Relaxed structures: Ag2CuGa2

In Ag2CuGa2, a fraction x of the Ag atoms was replaced by Au. Every composition used one cell of 10 atoms with 4 of these sites, and the atoms and the lattice relaxed.

Ag3AuCu2Ga4 (Amm2), relaxed in PBEsol (doubtful: it relaxed to a cell whose proportions differ from the given one's by over 8%):
{"group": "Amm2", "cell": {"a": 4.791, "b": 4.784, "c": 13.506}, "sites": [["Ag", "2a", 0, 0, 0.6037], ["Ag", "2b", 0.5, 0, 0.104], ["Ag", "2b", 0.5, 0, 0.4953], ["Au", "2a", 0, 0, 0.9932], ["Cu", "2a", 0, 0, 0.3923], ["Cu", "2b", 0.5, 0, 0.8933], ["Ga", "2a", 0, 0, 0.2005], ["Ga", "2a", 0, 0, 0.8073], ["Ga", "2b", 0.5, 0, 0.3075], ["Ga", "2b", 0.5, 0, 0.703]]}

AgAuCuGa2 (Fmm2), relaxed in r2SCAN:
{"group": "Fmm2", "cell": {"a": 4.85, "b": 4.856, "c": 13.477}, "sites": [["Ag", "4a", 0, 0, 0.0057], ["Au", "4a", 0, 0, 0.3919], ["Cu", "4a", 0, 0, 0.6097], ["Ga", "4a", 0, 0, 0.1929], ["Ga", "4a", 0, 0, 0.7998]]}

AgAuCuGa2 (Fmm2), relaxed in PBEsol (doubtful: it relaxed to a cell whose proportions differ from the given one's by over 8%):
{"group": "Fmm2", "cell": {"a": 4.804, "b": 4.809, "c": 13.43}, "sites": [["Ag", "4a", 0, 0, 0.0058], ["Au", "4a", 0, 0, 0.3931], ["Cu", "4a", 0, 0, 0.6084], ["Ga", "4a", 0, 0, 0.1927], ["Ga", "4a", 0, 0, 0.8]]}

AgAu3Cu2Ga4 (Amm2), relaxed in PBEsol (doubtful: it relaxed to a cell whose proportions differ from the given one's by over 8%):
{"group": "Amm2", "cell": {"a": 4.837, "b": 4.847, "c": 13.303}, "sites": [["Ag", "2b", 0.5, 0, 0.8973], ["Au", "2a", 0, 0, 0.0055], ["Au", "2a", 0, 0, 0.3917], ["Au", "2b", 0.5, 0, 0.5074], ["Cu", "2a", 0, 0, 0.6045], ["Cu", "2b", 0.5, 0, 0.1078], ["Ga", "2a", 0, 0, 0.1923], ["Ga", "2a", 0, 0, 0.7985], ["Ga", "2b", 0.5, 0, 0.2999], ["Ga", "2b", 0.5, 0, 0.695]]}

Au2CuGa2 (Fmm2), relaxed in r2SCAN:
{"group": "Fmm2", "cell": {"a": 4.927, "b": 4.928, "c": 13.197}, "sites": [["Au", "4a", 0, 0, 0.0066], ["Au", "4a", 0, 0, 0.3915], ["Cu", "4a", 0, 0, 0.6073], ["Ga", "4a", 0, 0, 0.1939], ["Ga", "4a", 0, 0, 0.8008]]}

Au2CuGa2 (Fmm2), relaxed in PBEsol (doubtful: it relaxed to a cell whose proportions differ from the given one's by over 8%):
{"group": "Fmm2", "cell": {"a": 4.861, "b": 4.872, "c": 13.221}, "sites": [["Au", "4a", 0, 0, 0.0068], ["Au", "4a", 0, 0, 0.3925], ["Cu", "4a", 0, 0, 0.6063], ["Ga", "4a", 0, 0, 0.1939], ["Ga", "4a", 0, 0, 0.8005]]}
